SrDyMn2O5 (P4/nmm)

The starting structure is that of BaTbMn2O5 (P4/nmm), with Tb replaced by Dy, and Ba replaced by Sr.

Method
VASP relaxed the atoms and the lattice in PBE+U, with PBE PAW potentials (O, Mn_pv, Sr_sv, Dy_3), a 520 eV cutoff, Gaussian smearing of 0.05 eV, U = 3.9 eV on Mn d and 4×4×3 k-points along the computed cell's own vectors. r2SCAN was run once at that geometry, with no U, from the same starting spins. The spins are collinear and spin–orbit coupling is left out, so no moment has an orbital part. An atom's moment is the part within a sphere round it, so the atoms' moments needn't add up to the cell's. In a test, such moments on V to Ni lay typically 0.2 to 0.4 μB from measured ordered moments. In a test, a search of spin orders like the one below ended with antiparallel spins for three in four known antiferromagnets, and with parallel ones for seven in eight ferromagnets.

Computing times, on virtual CPUs of a shared Intel Xeon server
Method | k-points | Work | Runs | Total CPU time
PBE+U (VASP) | 4×4×3 | 1 cell of 18 atoms, relaxed | 12 | 98 min
r2SCAN (VASP) | 4×4×3 | 1 cell of 18 atoms, fixed geometry | 1 | 19 min
A total includes any relaxation, mostly from another method's geometry, and further runs for band edges, spin states, other properties or references, whose cells and meshes can differ.

A machine-learned potential finds that the relaxed structure, once disturbed, distorts and gains about 9 meV per atom or more. The 4f electrons of Dy are frozen in the core, as in Dy³⁺, so no computed moment includes theirs. By Hund's rules the free ion has 10 μB, from spin and orbit together, and a crystal's field can lower that. In a metal, r2SCAN tends to overstate moments. The PBE+U formation energy is against the pure elements, each relaxed by the same method but with no U on Mn. It includes the fitted corrections of Wang et al. (2021) that the Materials Project uses: −0.687 eV for each O and −1.668 eV for each Mn. In a test on known compounds, such values lay typically 0.05 eV per atom from measured enthalpies, and over 0.18 in one case of ten. It doesn't show whether the crystal is stable against other compounds.

Structure
The crystal is tetragonal (P4/nmm). Its 18-atom cell in JSON:
{"lattice_angstrom": [[5.5558, 0.0, 0.0], [0.0, 5.5558, 0.0], [0.0, 0.0, 7.684]], "species": ["O", "O", "O", "O", "O", "O", "O", "O", "O", "O", "Mn", "Mn", "Mn", "Mn", "Sr", "Sr", "Dy", "Dy"], "fractional": [[0.245, 0.745, 0.6838], [0.755, 0.745, 0.6838], [0.245, 0.255, 0.6838], [0.755, 0.255, 0.6838], [0.255, 0.755, 0.3162], [0.745, 0.755, 0.3162], [0.255, 0.245, 0.3162], [0.745, 0.245, 0.3162], [0.0, 0.5, 0.9952], [0.5, 0.0, 0.0048], [0.0, 0.5, 0.2593], [0.5, 0.0, 0.7407], [0.0, 0.5, 0.7274], [0.5, 0.0, 0.2726], [0.0, 0.0, 0.0], [0.5, 0.5, 0.0], [0.0, 0.0, 0.5], [0.5, 0.5, 0.5]]}

Spin moments in μB, without the 4f electrons of Dy, in the same order of atoms:
PBE+U: 0.00 0.00 0.00 0.00 0.00 0.00 0.00 0.00 −0.02 0.02 4.36 −4.36 −3.95 3.95 0.00 0.00 0.00 0.00
r2SCAN: −0.04 −0.04 −0.04 −0.04 0.04 0.04 0.04 0.04 −0.01 0.01 4.18 −4.18 −3.80 3.80 0.00 0.00 0.00 0.00

Results
Net spin moment of the 18-atom cell, without the 4f electrons of Dy: PBE+U gives 0.00 μB, r2SCAN gives 0.00 μB
Formation energy: PBE+U gives −2.805 eV/atom
Volume: PBE+U gives 13.18 Å³ per atom

In PBE+U the state given has antiparallel spins that cancel, and no gap or one of under 0.1 eV. Its spins started with sizes of 5 μB on Mn. The crystal was first relaxed from a start with parallel spins, and two other patterns of signs were then tried at that geometry. The lower lay 57 meV per atom of Mn below the first state, so it was relaxed in its turn and is the one given. The first had parallel spins, with a net moment of 18.00 μB for this cell. An order that wasn't tried may lie lower. The relaxation kept the symmetry of the atoms and their starting spins. Any distortions of under 0.02 Å were then averaged out.